Tetragonal YPdZnGa2 from first principles

This crystal was modelled from YPdZnSi2 (I-4m2) by replacing Si by Ga.

How was it computed?
The DFT code relaxed the cell in r2SCAN, with the DFT code's soft PAW datasets, plane waves to 500 eV, Gaussian smearing of 0.1 eV. A copy was also relaxed with PBEsol.

Computing times, on virtual CPUs of a shared Intel Xeon server
Method | k-points | One run
r2SCAN | 9×9×9 | 92 s on 1 CPU
PBEsol | 9×9×9 | 56 s on 1 CPU
r2SCAN+SOC | 9×9×9 | 3.2 min on 1 CPU
HSE06 | 7×7×7 | 99 s on 4 CPUs
One run is the wall time to compute the 5-atom cell from scratch, at fixed geometry with those k-points, plus any analysis of its bands, orbitals and charges, which differs between methods.

The plasma energy is the unscreened one, from the bands' slopes on the Fermi surface, which was sampled on a fine grid of its own, and not on the k-mesh. It is not the plasmon's energy, which is shifted by transitions between bands. Among metals that have been measured, Drude fits to optical data mostly come within 10% of such values for simple and noble metals. They are up to about 40% lower for transition metals and their compounds, and lower still for strongly correlated ones. The mean over directions is a root mean square. The resistivity is only the part that phonons cause in a perfect, ordered crystal, by the Boltzmann equation with harmonic phonons and no thermal expansion. In tests, half of 74 compounds measured 1.1 to 2 times r2SCAN's value, or 1.2 to 2.1 times PBEsol's, in part from their defects. A quarter measured more, carbides often several times as much, and a few about a third less than was computed. The mean over directions is the inverse of the mean conductivity, and is near a polycrystal's value.

What does the calculation predict?
Method | Formation energy (eV/atom) | Volume per atom (Å³) | Resistivity from phonons at 300 K (mean over directions), in μΩ cm | Drude plasma energy (mean over directions), in eV
r2SCAN | −0.684 | 18.10 | 21.8 | 5.74
PBEsol | −0.651 | 17.70 | 23.7 | 5.57

It has no band gap in r2SCAN. It has none in HSE06 either.

What is known of its stability?
At 0 K, r2SCAN finds no imaginary vibration in a supercell of 320 atoms.

Where are the atoms?
The crystal is tetragonal (I-4m2). Its primitive cell in POSCAR format:
YPdZnGa2
1.0
-4.1506 0 0
0 4.1506 0
2.0753 -2.0753 -5.2522
Ga Zn Y Pd
2 1 1 1
Direct
0.616 0.616 0.232
0.384 0.384 0.768
0.75 0.25 0.5
0 0 0
0.25 0.75 0.5